Relaxed structures: C3Si

In C3Si, one Si atom in 9 was replaced by As or In. All runs used one cell of 36 atoms, in which the atoms and the lattice relaxed.

C3Si (P3m1), relaxed in r2SCAN (VASP):
{"group": "P3m1", "cell": {"a": 2.819, "c": 4.71}, "sites": [["C", "1a", 0, 0, 0.0385], ["C", "1c", "2/3", "1/3", 0.5952], ["C", "1c", "2/3", "1/3", 0.9248], ["Si", "1a", 0, 0, 0.4415]]}

As substituting for Si in C3Si (P3m1), 1 in 9, relaxed in r2SCAN (VASP):
{"group": "R3m", "cell": {"a": 8.468, "c": 14.2}, "sites": [["As", "3a", 0, 0, 0.1453], ["C", "3a", 0, 0, 0.009], ["C", "3a", 0, 0, 0.3461], ["C", "3a", 0, 0, 0.6797], ["C", "9b", 0.1057, 0.5528, 0.8666], ["C", "9b", 0.1098, 0.5549, 0.641], ["C", "9b", 0.1106, 0.5553, 0.9755], ["C", "9b", 0.1108, 0.5554, 0.5323], ["C", "9b", 0.1108, 0.2216, 0.5325], ["C", "9b", 0.1109, 0.2219, 0.6416], ["C", "18c", 0.0002, 0.3339, 0.3465], ["Si", "3a", 0, 0, 0.4802], ["Si", "3a", 0, 0, 0.8131], ["Si", "18c", 0.003, 0.3344, 0.4798]]}

As substituting for Si in C3Si (P3m1), 1 in 9, relaxed in PBEsol (GPAW):
{"group": "R3m", "cell": {"a": 8.431, "c": 14.247}, "sites": [["As", "3a", 0, 0, 0.1448], ["C", "3a", 0, 0, 0.0083], ["C", "3a", 0, 0, 0.3452], ["C", "3a", 0, 0, 0.679], ["C", "9b", 0.1056, 0.5528, 0.8679], ["C", "9b", 0.1099, 0.5549, 0.6412], ["C", "9b", 0.1107, 0.5554, 0.9755], ["C", "9b", 0.1107, 0.5554, 0.5336], ["C", "9b", 0.1108, 0.2215, 0.5339], ["C", "9b", 0.1109, 0.2219, 0.6418], ["C", "18c", 0.0002, 0.3338, 0.3457], ["Si", "3a", 0, 0, 0.4795], ["Si", "3a", 0, 0, 0.8125], ["Si", "18c", 0.0031, 0.3344, 0.4791]]}

In substituting for Si in C3Si (P3m1), 1 in 9, relaxed in r2SCAN (VASP):
{"group": "R3m", "cell": {"a": 8.516, "c": 14.368}, "sites": [["C", "3a", 0, 0, 0.3485], ["C", "3a", 0, 0, 0.6791], ["C", "3a", 0, 0, 0.9979], ["C", "9b", 0.091, 0.5455, 0.8736], ["C", "9b", 0.1053, 0.5527, 0.9774], ["C", "9b", 0.1098, 0.5549, 0.529], ["C", "9b", 0.1098, 0.2197, 0.9701], ["C", "9b", 0.1104, 0.5552, 0.1994], ["C", "9b", 0.1106, 0.5553, 0.3086], ["C", "18c", 0.0026, 0.3348, 0.6804], ["In", "3a", 0, 0, 0.1382], ["Si", "3a", 0, 0, 0.4818], ["Si", "3a", 0, 0, 0.8118], ["Si", "18c", 0.0002, 0.3345, 0.8143]]}

In substituting for Si in C3Si (P3m1), 1 in 9, relaxed in PBEsol (GPAW):
{"group": "R3m", "cell": {"a": 8.472, "c": 14.412}, "sites": [["C", "3a", 0, 0, 0.3479], ["C", "3a", 0, 0, 0.6783], ["C", "3a", 0, 0, 0.9974], ["C", "9b", 0.0929, 0.5465, 0.8746], ["C", "9b", 0.1066, 0.5533, 0.9779], ["C", "9b", 0.1096, 0.5548, 0.5303], ["C", "9b", 0.1101, 0.2203, 0.9705], ["C", "9b", 0.1102, 0.5551, 0.2007], ["C", "9b", 0.1106, 0.5553, 0.3088], ["C", "18c", 0.0024, 0.3351, 0.6795], ["In", "3a", 0, 0, 0.1371], ["Si", "3a", 0, 0, 0.4813], ["Si", "3a", 0, 0, 0.8113], ["Si", "18c", 0.0005, 0.3351, 0.8136]]}
